Relaxed structures: Ta4AlC3

The amount of W in Ta4AlC3 was varied, by putting it in place of one Ta atom (3-fold site) in cells of 64 and 16 atoms. In each cell the atoms and the lattice relaxed.

Ta4AlC3 (P63/mmc), relaxed in HSE12 (our DFT code):
{"group": "P6_3/mmc", "cell": {"a": 3.116, "c": 24.087}, "sites": [["Al", "2c", "1/3", "2/3", 0.25], ["C", "2a", 0, 0, 0], ["C", "4f", "1/3", "2/3", 0.6076], ["Ta", "4e", 0, 0, 0.1571], ["Ta", "4f", "1/3", "2/3", 0.0553]]}

Ta4AlC3 (P63/mmc), relaxed in vdW-DF2 (SIESTA):
{"group": "P6_3/mmc", "cell": {"a": 3.192, "c": 24.622}, "sites": [["Al", "2c", "1/3", "2/3", 0.25], ["C", "2a", 0, 0, 0], ["C", "4f", "1/3", "2/3", 0.6081], ["Ta", "4e", 0, 0, 0.1577], ["Ta", "4f", "1/3", "2/3", 0.0554]]}

W substituting for Ta (3-fold site) in Ta4AlC3 (P63/mmc), 3.12% W, relaxed in r2SCAN (our DFT code):
{"group": "P3m1", "cell": {"a": 6.25, "c": 24.116}, "sites": [["Al", "1b", "1/3", "2/3", 0.7501], ["Al", "1c", "2/3", "1/3", 0.2498], ["Al", "3d", 0.1574, 0.3149, 0.249], ["Al", "3d", 0.333, 0.1665, 0.7501], ["C", "1a", 0, 0, 0.0006], ["C", "1a", 0, 0, 0.4997], ["C", "1b", "1/3", "2/3", 0.1087], ["C", "1b", "1/3", "2/3", 0.3913], ["C", "1c", "2/3", "1/3", 0.6077], ["C", "1c", "2/3", "1/3", 0.8926], ["C", "3d", 0, 0.5, 0.4997], ["C", "3d", 0.1667, 0.3333, 0.6078], ["C", "3d", 0.1668, 0.3336, 0.8925], ["C", "3d", 0.3353, 0.1676, 0.3915], ["C", "3d", 0.3365, 0.1683, 0.1088], ["C", "3d", 0.5001, 0.0003, 0.0007], ["Ta", "1a", 0, 0, 0.3433], ["Ta", "1a", 0, 0, 0.6574], ["Ta", "1a", 0, 0, 0.8429], ["Ta", "1b", "1/3", "2/3", 0.555], ["Ta", "1b", "1/3", "2/3", 0.9453], ["Ta", "1c", "2/3", "1/3", 0.0554], ["Ta", "1c", "2/3", "1/3", 0.4442], ["Ta", "3d", 0.0001, 0.5, 0.3415], ["Ta", "3d", 0.0001, 0.5, 0.6574], ["Ta", "3d", 0.0001, 0.5001, 0.8428], ["Ta", "3d", 0.1664, 0.3328, 0.0564], ["Ta", "3d", 0.1668, 0.3337, 0.4443], ["Ta", "3d", 0.3327, 0.1663, 0.9451], ["Ta", "3d", 0.3331, 0.1666, 0.555], ["Ta", "3d", 0.5003, 0.0006, 0.1581], ["W", "1a", 0, 0, 0.1545]]}

W substituting for Ta (3-fold site) in Ta4AlC3 (P63/mmc), 3.12% W, relaxed in PBEsol (our DFT code):
{"group": "P3m1", "cell": {"a": 6.221, "c": 24.024}, "sites": [["Al", "1b", "1/3", "2/3", 0.7501], ["Al", "1c", "2/3", "1/3", 0.2498], ["Al", "3d", 0.1593, 0.3187, 0.249], ["Al", "3d", 0.333, 0.1665, 0.7501], ["C", "1a", 0, 0, 0.0005], ["C", "1a", 0, 0, 0.4997], ["C", "1b", "1/3", "2/3", 0.1086], ["C", "1b", "1/3", "2/3", 0.3914], ["C", "1c", "2/3", "1/3", 0.6078], ["C", "1c", "2/3", "1/3", 0.8924], ["C", "3d", 0, 0.5, 0.4997], ["C", "3d", 0.1667, 0.3333, 0.6079], ["C", "3d", 0.1668, 0.3335, 0.8924], ["C", "3d", 0.3348, 0.1674, 0.3915], ["C", "3d", 0.3355, 0.1677, 0.1088], ["C", "3d", 0.5001, 0.0002, 0.0006], ["Ta", "1a", 0, 0, 0.3433], ["Ta", "1a", 0, 0, 0.6573], ["Ta", "1a", 0, 0, 0.8431], ["Ta", "1b", "1/3", "2/3", 0.5549], ["Ta", "1b", "1/3", "2/3", 0.9453], ["Ta", "1c", "2/3", "1/3", 0.0553], ["Ta", "1c", "2/3", "1/3", 0.4444], ["Ta", "3d", 0.0001, 0.5, 0.6572], ["Ta", "3d", 0.0001, 0.5, 0.843], ["Ta", "3d", 0.1665, 0.333, 0.0561], ["Ta", "3d", 0.1668, 0.3336, 0.4445], ["Ta", "3d", 0.3328, 0.1664, 0.9451], ["Ta", "3d", 0.3332, 0.1666, 0.5549], ["Ta", "3d", 0.5, 0, 0.3418], ["Ta", "3d", 0.5003, 0.0005, 0.1578], ["W", "1a", 0, 0, 0.1546]]}

W substituting for Ta (3-fold site) in Ta4AlC3 (P63/mmc), 3.12% W, relaxed in HSE06 (our DFT code):
{"group": "P3m1", "cell": {"a": 6.237, "c": 24.06}, "sites": [["Al", "1b", "1/3", "2/3", 0.7501], ["Al", "1c", "2/3", "1/3", 0.2498], ["Al", "3d", 0.1571, 0.3141, 0.2489], ["Al", "3d", 0.3329, 0.1664, 0.7501], ["C", "1a", 0, 0, 0.0006], ["C", "1a", 0, 0, 0.4997], ["C", "1b", "1/3", "2/3", 0.1086], ["C", "1b", "1/3", "2/3", 0.3915], ["C", "1c", "2/3", "1/3", 0.6075], ["C", "1c", "2/3", "1/3", 0.8928], ["C", "3d", 0.0001, 0.5, 0.4997], ["C", "3d", 0.1667, 0.3334, 0.6076], ["C", "3d", 0.1668, 0.3336, 0.8927], ["C", "3d", 0.3354, 0.1677, 0.3917], ["C", "3d", 0.3369, 0.1684, 0.1086], ["C", "3d", 0.5001, 0.0003, 0.0007], ["Ta", "1a", 0, 0, 0.3435], ["Ta", "1a", 0, 0, 0.6571], ["Ta", "1a", 0, 0, 0.8432], ["Ta", "1b", "1/3", "2/3", 0.5549], ["Ta", "1b", "1/3", "2/3", 0.9454], ["Ta", "1c", "2/3", "1/3", 0.0554], ["Ta", "1c", "2/3", "1/3", 0.4442], ["Ta", "3d", 0.0001, 0.5, 0.3418], ["Ta", "3d", 0.0001, 0.5001, 0.8431], ["Ta", "3d", 0.0002, 0.5001, 0.6571], ["Ta", "3d", 0.1664, 0.3328, 0.0565], ["Ta", "3d", 0.1668, 0.3336, 0.4442], ["Ta", "3d", 0.3326, 0.1663, 0.9451], ["Ta", "3d", 0.3331, 0.1665, 0.555], ["Ta", "3d", 0.5005, 0.001, 0.1578], ["W", "1a", 0, 0, 0.1539]]}

W substituting for Ta (3-fold site) in Ta4AlC3 (P63/mmc), 3.12% W, relaxed in HSE12 (our DFT code):
{"group": "P3m1", "cell": {"a": 6.232, "c": 24.031}, "sites": [["Al", "1b", "1/3", "2/3", 0.7501], ["Al", "1c", "2/3", "1/3", 0.2498], ["Al", "3d", 0.1563, 0.3125, 0.2489], ["Al", "3d", 0.3329, 0.1664, 0.7501], ["C", "1a", 0, 0, 0.0006], ["C", "1a", 0, 0, 0.4997], ["C", "1b", "1/3", "2/3", 0.1086], ["C", "1b", "1/3", "2/3", 0.3915], ["C", "1c", "2/3", "1/3", 0.6074], ["C", "1c", "2/3", "1/3", 0.8929], ["C", "3d", 0.0001, 0.5, 0.4996], ["C", "3d", 0.1667, 0.3334, 0.6075], ["C", "3d", 0.1668, 0.3336, 0.8928], ["C", "3d", 0.3356, 0.1678, 0.3917], ["C", "3d", 0.3375, 0.1687, 0.1086], ["C", "3d", 0.5001, 0.0002, 0.0007], ["Ta", "1a", 0, 0, 0.3435], ["Ta", "1a", 0, 0, 0.6571], ["Ta", "1a", 0, 0, 0.8432], ["Ta", "1b", "1/3", "2/3", 0.555], ["Ta", "1b", "1/3", "2/3", 0.9453], ["Ta", "1c", "2/3", "1/3", 0.0554], ["Ta", "1c", "2/3", "1/3", 0.4441], ["Ta", "3d", 0.0002, 0.5001, 0.8431], ["Ta", "3d", 0.0002, 0.5001, 0.3417], ["Ta", "3d", 0.0002, 0.5001, 0.6571], ["Ta", "3d", 0.1664, 0.3327, 0.0566], ["Ta", "3d", 0.1668, 0.3336, 0.4441], ["Ta", "3d", 0.3326, 0.1663, 0.9451], ["Ta", "3d", 0.3331, 0.1665, 0.5551], ["Ta", "3d", 0.5006, 0.0012, 0.1579], ["W", "1a", 0, 0, 0.1537]]}

W substituting for Ta (3-fold site) in Ta4AlC3 (P63/mmc), 12.5% W, relaxed in r2SCAN (our DFT code):
16
Lattice="3.1221 0 0 -1.5611 2.7038 0 0 0 24.0241" pbc="T T T"
C 0 0 0.059
Ta 0 1.803 1.399
C 1.561 0.901 2.677
W 0 0 3.75
Al 0 1.803 5.917
Ta 0 0 8.172
C 1.561 0.901 9.367
Ta 0 1.803 10.644
C 0 0 11.983
Ta 1.561 0.901 13.315
C 0 1.803 14.592
Ta 0 0 15.791
Al 1.561 0.901 18.034
Ta 0 0 20.273
C 0 1.803 21.471
Ta 1.561 0.901 22.737

W substituting for Ta (3-fold site) in Ta4AlC3 (P63/mmc), 12.5% W, relaxed in PBEsol (our DFT code):
16
Lattice="3.108 0 0 -1.554 2.6916 0 0 0 23.9292" pbc="T T T"
C 0 0 0.057
Ta 0 1.794 1.386
C 1.554 0.897 2.666
W 0 0 3.735
Al 0 1.794 5.898
Ta 0 0 8.146
C 1.554 0.897 9.33
Ta 0 1.794 10.606
C 0 0 11.935
Ta 1.554 0.897 13.261
C 0 1.794 14.535
Ta 0 0 15.724
Al 1.554 0.897 17.962
Ta 0 0 20.196
C 0 1.794 21.383
Ta 1.554 0.897 22.649

W substituting for Ta (3-fold site) in Ta4AlC3 (P63/mmc), 12.5% W, relaxed in HSE06 (our DFT code):
16
Lattice="3.1155 0 0 -1.5578 2.6981 0 0 0 23.9521" pbc="T T T"
C 0 0 0.057
Ta 0 1.799 1.393
C 1.558 0.899 2.663
W 0 0 3.733
Al 0 1.799 5.896
Ta 0 0 8.156
C 1.558 0.899 9.345
Ta 0 1.799 10.613
C 0 0 11.95
Ta 1.558 0.899 13.279
C 0 1.799 14.546
Ta 0 0 15.741
Al 1.558 0.899 17.98
Ta 0 0 20.215
C 0 1.799 21.408
Ta 1.558 0.899 22.665

W substituting for Ta (3-fold site) in Ta4AlC3 (P63/mmc), 12.5% W, relaxed in HSE12 (our DFT code):
16
Lattice="3.1124 0 0 -1.5562 2.6954 0 0 0 23.9255" pbc="T T T"
C 0 0 0.056
Ta 0 1.797 1.393
C 1.556 0.898 2.659
W 0 0 3.728
Al 0 1.797 5.888
Ta 0 0 8.147
C 1.556 0.898 9.336
Ta 0 1.797 10.6
C 0 0 11.938
Ta 1.556 0.898 13.266
C 0 1.797 14.529
Ta 0 0 15.724
Al 1.556 0.898 17.96
Ta 0 0 20.192
C 0 1.797 21.386
Ta 1.556 0.898 22.639

W substituting for Ta (3-fold site) in Ta4AlC3 (P63/mmc), 12.5% W, relaxed in vdW-DF2 (SIESTA):
16
Lattice="3.1917 0 0 -1.5959 2.7641 0 0 0 24.4721" pbc="T T T"
C 0 0 0.055
Ta 0 1.843 1.416
C 1.596 0.921 2.721
W 0 0 3.83
Al 0 1.843 6.04
Ta 0 0 8.325
C 1.596 0.921 9.544
Ta 0 1.843 10.845
C 0 0 12.21
Ta 1.596 0.921 13.571
C 0 1.843 14.872
Ta 0 0 16.094
Al 1.596 0.921 18.367
Ta 0 0 20.639
C 0 1.843 21.859
Ta 1.596 0.921 23.15
